Crystal record: RhTaO4 (P2/c)

The starting structure is a calculated one from the Open Quantum Materials Database.

How was it computed?
Structure relaxed by HSE06 in our DFT code. Also run on that structure: G0W0@r2SCAN (VASP). Relaxed separately: r2SCAN (our DFT code) and the machine-learned potential MACE-MPA-0.

Computing times, on virtual CPUs of a shared AMD EPYC server
Method | k-points | One run
HSE06 (our DFT code) | 5×4×5 | 66 s on 2 CPUs
r2SCAN (our DFT code) | 5×4×5 | 44 s on 1 CPU
r2SCAN+rVV10 (our DFT code) | 5×4×5 | 44 s on 2 CPUs
HSE12s (VASP) | 3×2×3 | not given
G0W0@r2SCAN (VASP) | 4×4×4 | not given
MACE-MPA-0 | n/a | under 1 s on 1 CPU
PBEsol+DMFT (w2dynamics) | 8×8×6 | not given
One run is the wall time to compute the 12-atom cell from scratch, at fixed geometry with those k-points, plus any analysis of its bands, orbitals and charges, which differs between methods. DMFT's k-points and times are for primitive cells, which can have fewer atoms, and one run covers its bands and all the iterations of its loop.

The G0W0@r2SCAN gap is rough, as its basis and k-mesh aren't fully converged.

Where are the atoms?
{"space_group": "P2/c (No. 13)", "abc_angstrom": [4.556, 5.655, 5.098], "angles": [90, 90.32, 90], "sites": [["O", "4g", 0.2325, 0.1165, 0.4143], ["O", "4g", 0.2757, 0.6112, 0.4239], ["Rh", "2e", 0, 0.1444, 0.75], ["Ta", "2f", 0.5, 0.3334, 0.25]]}

Ta has 6 O at 1.92 to 2.08 Å; Rh has 6 O at 2.00 to 2.06 Å.

What is known of its stability?
At 0 K, PBEsol in our DFT code finds no imaginary vibration at the zone centre.

What does the calculation predict?
Property | Method and value
Band gap (eV) | HSE06 gives 2.31, G0W0@r2SCAN gives 1.76, r2SCAN gives 0.98
Formation energy (eV/atom) | HSE06 gives −2.085, r2SCAN gives −2.160, MACE-MPA-0 gives −2.054
Volume per atom (Å³) | HSE06 gives 10.94, r2SCAN gives 11.03, MACE-MPA-0 gives 11.45
Bulk modulus (GPa) | MACE-MPA-0 gives 191
Harmonic-mean electron mass (m_e) | r2SCAN gives 0.706
Harmonic-mean hole mass (m_e) | r2SCAN gives 1.58

In HSE06 the gap is indirect. Dynamical mean-field theory (PBEsol+DMFT in w2dynamics; U = 4.5 eV and J = 0.67 eV on Rh d; a static U of 8 eV on O p) describes the paramagnet at 600 K. Such results depend on U and J, and a gap is typically 0.6 eV off. The paramagnet is an insulator, whose states are 77% Rh d just below the gap and 45% just above. It has a gap of about 1.6 eV and no large unscreened d moment.

What has been measured?
A sample of this composition has been made, with a cell that fits P42/mnm (quoted by Hiroi, 2015).